Crystal record: AgCuSi (P63/mmc)

AgCuSi was built from LaCuSi (P63/mmc) by replacing La by Ag.

The DFT code relaxed the cell in PBEsol, with the DFT code's soft PAW datasets, plane waves to 420 eV, Gaussian smearing of 0.1 eV. A copy was also relaxed with the machine-learned potential PET-MAD-S 1.6.

Computing times, on virtual CPUs of a shared Intel Xeon (Granite Rapids) server
Method | k-points | One run
PBEsol | 11×11×5 | 28 s on 1 CPU
PET-MAD-S 1.6 | n/a | under 1 s on 1 CPU
One run is the wall time to compute the 6-atom cell from scratch, at fixed geometry with those k-points, plus any analysis of its bands, orbitals and charges, which differs between methods.

The cell's proportions changed by 45% as it relaxed. A machine-learned potential finds that this structure, once disturbed, distorts and gains at least 36 meV per atom. The plasma energy is the unscreened one, from the bands' slopes on the Fermi surface, which was sampled on a fine grid of its own, and not on the k-mesh. It is not the plasmon's energy, which is shifted by transitions between bands. Among metals that have been measured, Drude fits to optical data mostly come within 10% of such values for simple and noble metals. They are up to about 40% lower for transition metals and their compounds, and lower still for strongly correlated ones. The mean over directions is a root mean square. The product ρλ of resistivity and mean free path follows from the Fermi surface alone, which was sampled on a fine grid of its own, and not on the k-mesh. It assumes one mean free path λ for all electrons, and gives neither ρ nor λ by itself. The smaller it is, the less resistivity a thin film's or wire's surfaces add. As a guide to real films it is rough: among metals that have been measured, fits to resistivity against thickness match it for some, and are larger for most, at times tenfold. The mean over directions is a harmonic one.

data_AgCuSi
_symmetry_space_group_name_H-M 'P63/mmc'
_symmetry_Int_Tables_number 194
_cell_length_a 4.183
_cell_length_b 4.183
_cell_length_c 5.663
_cell_angle_alpha 90
_cell_angle_beta 90
_cell_angle_gamma 120
loop_
_atom_site_label
_atom_site_fract_x
_atom_site_fract_y
_atom_site_fract_z
Si1 0.3333 0.6667 0.25
Cu1 0.6667 0.3333 0.25
Ag1 0 0 0

Method | Formation energy (eV/atom) | Volume per atom (Å³) | Drude plasma energy (mean over directions), in eV | Resistivity times mean free path, ρλ (mean over directions), in 10⁻¹⁶ Ω m²
PBEsol | 0.144 | 14.31 | 6.53 | 10.24
PET-MAD-S 1.6 | 0.234 | 14.49 | n/a | n/a

It has no band gap in PBEsol.

At 0 K, PBEsol finds it unstable, with imaginary vibration at the zone centre (down to 47i cm⁻¹). In PBEsol it is unstable against its elements.